Magnetic moments of Cs3Ni2O4 (F222)

The starting structure is that of K3Fe2O4 (Fddd), with Fe replaced by Ni, and K replaced by Cs.

Method
VASP relaxed the atoms and the lattice in PBE+U, with PBE PAW potentials (O, Ni_pv, Cs_sv), a 520 eV cutoff, Gaussian smearing of 0.05 eV, U = 6.2 eV on Ni d and 4×4×4 k-points along the computed cell's own vectors. r2SCAN was run once at that geometry, with no U, from the same starting spins. The spins are collinear and spin–orbit coupling is left out, so no moment has an orbital part. An atom's moment is the part within a sphere round it, so the atoms' moments needn't add up to the cell's. In a test, such moments on V to Ni lay typically 0.2 to 0.4 μB from measured ordered moments. In a test, a search of spin orders like the one below ended with antiparallel spins for three in four known antiferromagnets, and with parallel ones for seven in eight ferromagnets.

Computing times, on virtual CPUs of a shared server
Method | k-points | Work | Runs | Total CPU time
PBE+U (VASP) | 4×4×4 | 1 cell of 18 atoms, relaxed | 22 | 33 h
r2SCAN (VASP) | 4×4×4 | 1 cell of 18 atoms, fixed geometry | 1 | 88 min
A total includes any relaxation, mostly from another method's geometry, and further runs for band edges, spin states, other properties or references, whose cells and meshes can differ.

The relaxed crystal lies within 0.1 Å of the higher symmetry Fddd. In a test of crystals so near a higher symmetry, about one in twenty had stopped over 1 meV per atom short of its minimum. In a metal, r2SCAN tends to overstate moments. The PBE+U formation energy is against the pure elements, each relaxed by the same method but with no U on Ni. It includes the fitted corrections of Wang et al. (2021) that the Materials Project uses: −0.687 eV for each O and −2.541 eV for each Ni. In a test on known compounds, such values lay typically 0.05 eV per atom from measured enthalpies, and over 0.18 in one case of ten. It doesn't show whether the crystal is stable against other compounds.

Structure
The crystal is orthorhombic, F222 (No. 22), with a = 6.379 Å, b = 12.160 Å, c = 18.213 Å. These and the sites are of the conventional cell, and the computed one has 18 atoms.

Element | Site | Position | Spin moment in PBE+U (μB) | Spin moment in r2SCAN (μB)
O | 16k | 0.1270, 0.1259, 0.1243 | 0.18 | 0.06
O | 8f | 0, 0.2953, 0 | 0.23 | 0.35
O | 8i | 1/4, 0.0447, 3/4 | −0.18 | −0.29
Ni | 8h | 1/4, 1/4, 0.0581 | 1.83 | 1.69
Ni | 8g | 0, 0, 0.1926 | −1.80 | −1.65
Cs | 8g | 0, 0, 0.3927 | 0.01 | 0.00
Cs | 4c | 1/4, 1/4, 1/4 | 0.02 | 0.00
Cs | 8h | 1/4, 1/4, 0.6422 | 0.01 | 0.00
Cs | 4a | 0, 0, 0 | 0.02 | 0.00

Results
Property | Method and value
Net spin moment of the 18-atom cell | PBE+U gives 1.10 μB, r2SCAN gives 0.49 μB
Formation energy | PBE+U gives −1.074 eV/atom
Volume | PBE+U gives 19.62 Å³ per atom

In PBE+U the state given has antiparallel spins that don't cancel, and no gap or one of under 0.1 eV. Its spins started with sizes of 3 μB on Ni. The crystal was first relaxed from a start with parallel spins, and two other patterns of signs were then tried at that geometry. The lower lay 159 meV per atom of Ni below the first state, so it was relaxed in its turn and is the one given. The first had parallel spins, with a net moment of 10.00 μB for this cell. An order that wasn't tried may lie lower. The relaxation kept the symmetry of the atoms and their starting spins. Any distortions of under 0.02 Å were then averaged out. The crystal started in the space group Fddd and ended in F222. That change may belong to this one state at 0 K, and need not be seen in a sample. r2SCAN reached another spin state than PBE+U did.